Relaxed structures: Ni

The amount of Mn in Ni was varied, by putting it in place of one Ni atom in cells of 27, 16 and 8 atoms. In each cell the atoms and the lattice relaxed.

Mn substituting for Ni in Ni (Fm-3m), 3.7% Mn, spin-polarized, relaxed in PBEsol (Quantum ESPRESSO):
{"group": "Fm-3m", "cell": {"a": 10.409}, "sites": [["Mn", "4a", 0, 0, 0], ["Ni", "24e", 0, 0, 0.3331], ["Ni", "32f", 0.1667, 0.1667, 0.3333], ["Ni", "48h", 0, 0.1667, 0.1667]]}

Mn substituting for Ni in Ni (Fm-3m), 6.25% Mn, spin-polarized, relaxed in PBEsol (Quantum ESPRESSO):
{"group": "Im-3m", "cell": {"a": 6.949}, "sites": [["Mn", "2a", 0, 0, 0], ["Ni", "6b", 0, 0, 0.5], ["Ni", "24h", 0, 0.2509, 0.2509]]}

Mn substituting for Ni in Ni (Fm-3m), 12.5% Mn, spin-polarized, relaxed in PBEsol (Quantum ESPRESSO):
{"group": "Fm-3m", "cell": {"a": 6.977}, "sites": [["Mn", "4a", 0, 0, 0], ["Ni", "4b", 0, 0, 0.5], ["Ni", "24d", 0, 0.25, 0.25]]}
